Relaxed structures: HgS

The crystal structure of HgS was changed from P63mc (form 1) to P63mc (form 2) or NiAs type. The composition was held, and the atoms and the lattice relaxed within each structure's symmetry.

HgS (P63/mmc), unstable to distortion according to a learned potential, relaxed in r2SCAN (VASP):
{"group": "P6_3/mmc", "cell": {"a": 3.881, "c": 6.651}, "sites": [["Hg", "2a", 0, 0, 0], ["S", "2c", "1/3", "2/3", 0.25]]}
